Relaxed structures: YScIn2N4

A uniaxial stress strained YScIn2N4 along [100]. Positive strain is tensile. Indices refer to the conventional cell of the ordered crystal (Pmm2). The atoms and the rest of the lattice relaxed, so that the only stress is the imposed one.

YScIn2N4 (Pmm2), -0.8% uniaxial strain along [100], relaxed in PBE (Quantum ESPRESSO):
{"group": "Pmm2", "cell": {"a": 3.324, "b": 4.758, "c": 6.58}, "sites": [["In", "1a", 0, 0, 0.0078], ["In", "1d", 0.5, 0.5, 0.7516], ["N", "1b", 0, 0.5, 0.0018], ["N", "1b", 0, 0.5, 0.4775], ["N", "1c", 0.5, 0, 0.2528], ["N", "1c", 0.5, 0, 0.7619], ["Sc", "1d", 0.5, 0.5, 0.2434], ["Y", "1a", 0, 0, 0.5033]]}

YScIn2N4 (Pmm2), +0.8% uniaxial strain along [100], relaxed in PBE (Quantum ESPRESSO):
{"group": "Pmm2", "cell": {"a": 3.377, "b": 4.729, "c": 6.573}, "sites": [["In", "1a", 0, 0, 0.0082], ["In", "1d", 0.5, 0.5, 0.7524], ["N", "1b", 0, 0.5, 0.0006], ["N", "1b", 0, 0.5, 0.4755], ["N", "1c", 0.5, 0, 0.2535], ["N", "1c", 0.5, 0, 0.7615], ["Sc", "1d", 0.5, 0.5, 0.2445], ["Y", "1a", 0, 0, 0.5037]]}

YScIn2N4 (Pmm2), +1.6% uniaxial strain along [100], relaxed in PBE (Quantum ESPRESSO):
{"group": "Pmm2", "cell": {"a": 3.404, "b": 4.714, "c": 6.572}, "sites": [["In", "1a", 0, 0, 0.0085], ["In", "1d", 0.5, 0.5, 0.753], ["N", "1b", 0, 0.5, 0.4743], ["N", "1b", 0, 0.5, 0.9999], ["N", "1c", 0.5, 0, 0.2539], ["N", "1c", 0.5, 0, 0.7613], ["Sc", "1d", 0.5, 0.5, 0.2453], ["Y", "1a", 0, 0, 0.5039]]}

YScIn2N4 (Pmm2), +1.6% uniaxial strain along [100], other dimensions held, relaxed in PBE (Quantum ESPRESSO):
{"group": "Pmm2", "cell": {"a": 3.404, "b": 4.744, "c": 6.576}, "sites": [["In", "1a", 0, 0, 0.0082], ["In", "1d", 0.5, 0.5, 0.753], ["N", "1b", 0, 0.5, 0.0002], ["N", "1b", 0, 0.5, 0.4749], ["N", "1c", 0.5, 0, 0.2537], ["N", "1c", 0.5, 0, 0.7612], ["Sc", "1d", 0.5, 0.5, 0.2452], ["Y", "1a", 0, 0, 0.5036]]}
